Monoclinic MgCdScN from first principles

MgCdScN was derived from Mg2InN (R-3m) by replacing In by Sc, then making a 1 + 1 superlattice of Mg and Cd (11-20) planes (on the ordered crystal's own axes).

Method
Our DFT code relaxed the cell in r2SCAN, with our DFT code's soft PAW datasets, plane waves to 500 eV, Gaussian smearing of 0.1 eV. A copy was also relaxed with the hybrid HSE06 (our DFT code), PBEsol (our DFT code) and the machine-learned potential PET-MAD-S 1.6.

Computing times, on virtual CPUs of a shared AMD EPYC server
Method | k-points | One run
r2SCAN (our DFT code) | 11×7×5 | 92 s on 1 CPU
r2SCAN (VASP) | 11×7×5 | not given
PBEsol (our DFT code) | 11×7×5 | 76 s on 1 CPU
OFR2 (VASP) | 11×7×5 | not given
r2SCAN+D3(BJ) (our DFT code) | 11×7×5 | 82 s on 1 CPU
HISS+SOC (our DFT code) | 6×4×3 | 3.9 min on 6 CPUs
HSE06 (our DFT code) | 10×7×5 | 2.4 min on 8 CPUs
PET-MAD-S 1.6 | n/a | under 1 s on 1 CPU
One run is the wall time to compute the 8-atom cell from scratch, at fixed geometry with those k-points, plus any analysis of its bands, orbitals and charges, which differs between methods.

HSE06 tends to make a metal's bands too wide and its moments too large, so a GGA is often nearer to measurement. The density of states is a broadened average over interpolated bands, and can be 20% or more from the value at the Fermi level itself.

Properties
Property | r2SCAN | HSE06 | PBEsol | PET-MAD-S 1.6
Formation energy (eV/atom) | −0.062 | 0.031 | −0.020 | −0.084
Volume per atom (Å³) | 18.06 | 18.19 | 17.61 | 17.85
Bulk modulus (GPa) | n/a | n/a | n/a | 64
Density of states within 0.4 eV of E_F (states/eV per atom) | 0.62 | 0.36 | 0.73 | n/a

It has no band gap in r2SCAN. It has none in HSE06 either.

Stability
At 0 K, PET-MAD-S 1.6 finds no imaginary vibration in a supercell of 64 atoms.

Structure
{"space_group": "P2/m (No. 10)", "abc_angstrom": [5.771, 3.279, 7.852], "angles": [90, 103.48, 90], "sites": [["N", "1g", 0.5, 0, 0.5], ["N", "1f", 0, 0.5, 0.5], ["Cd", "2m", 0.2208, 0, 0.6841], ["Mg", "2n", 0.2857, 0.5, 0.3838], ["Sc", "1a", 0, 0, 0], ["Sc", "1e", 0.5, 0.5, 0]]}